Computed properties of Ni2GeS4 (Fd-3m)

This crystal was built from Ni2GeO4 (Fd-3m) by replacing O by S.

Our DFT code relaxed the cell in r2SCAN, with our DFT code's soft PAW datasets, plane waves to 500 eV, Gaussian smearing of 0.1 eV. A copy was also relaxed with the hybrid HSE06 (our DFT code) and PBEsol (our DFT code).

Computing times, on virtual CPUs of a shared AMD EPYC server
Method | k-points | One run
r2SCAN (our DFT code) | 5×5×5 | 28 s on 1 CPU
PBEsol (our DFT code) | 5×5×5 | 19 s on 1 CPU
TASK (VASP) | 5×5×5 | not given
HSE06 (our DFT code) | 5×5×5 | 51 s on 6 CPUs
PBEsol+DMFT (w2dynamics) | 6×6×6 | not given
One run is the wall time to compute the 14-atom cell from scratch, at fixed geometry with those k-points, plus any analysis of its bands, orbitals and charges, which differs between methods. DMFT's k-points and times are for primitive cells, which can have fewer atoms, and one run covers its bands and all the iterations of its loop.

The properties listed below are for a state with no moment on Ni. The formation energy's elemental references include the S8 molecule. HSE06 tends to make a metal's bands too wide and its moments too large, so a GGA is often nearer to measurement. The density of states is a broadened average over interpolated bands, and can be 20% or more from the value at the Fermi level itself. A review of the runs doubts the band gap, density of states and formation energy from HSE06 (our DFT code), as the run may have ended in a false, metastable or unconverged electronic or spin state.

The crystal is cubic (Fd-3m). Its primitive cell in POSCAR format:
Ni2GeS4
1.0
0 4.8861 4.8861
4.8861 0 4.8861
4.8861 4.8861 0
S Ni Ge
8 4 2
Direct
0.8624 0.8624 0.8624
0.3876 0.3876 0.3876
0.8373 0.3876 0.3876
0.4127 0.8624 0.8624
0.8624 0.8624 0.4127
0.3876 0.3876 0.8373
0.3876 0.8373 0.3876
0.8624 0.4127 0.8624
0.625 0.625 0.625
0.125 0.625 0.625
0.625 0.625 0.125
0.625 0.125 0.625
0 0 0
0.25 0.25 0.25

Formation energy (eV/atom): r2SCAN gives −0.340, HSE06 gives −0.218, PBEsol gives −0.353
Volume per atom (Å³): r2SCAN gives 16.66, HSE06 gives 16.51, PBEsol gives 16.30
Bulk modulus (GPa): r2SCAN gives 97, PBEsol gives 100
Density of states within 0.4 eV of E_F (states/eV per atom): r2SCAN gives 0.70, HSE06 gives 0.57, PBEsol gives 0.65

It has no band gap in r2SCAN, and the states at the Fermi level are mainly Ni d and S p. It has none in HSE06 either. Dynamical mean-field theory (PBEsol+DMFT in w2dynamics; U = 8.9 eV and J = 0.93 eV on Ni d; a static U of 3 eV on S p) describes the paramagnet at 600 K. Such results depend on U and J, and some true Mott insulators stay metals. The paramagnet is a Fermi liquid. It has a mass enhancement of 1.8 and no large unscreened d moment.

At 0 K, PBEsol finds no imaginary vibration at the zone centre, though HSE06 finds it unstable, with imaginary vibration at the zone centre (down to 333i cm⁻¹).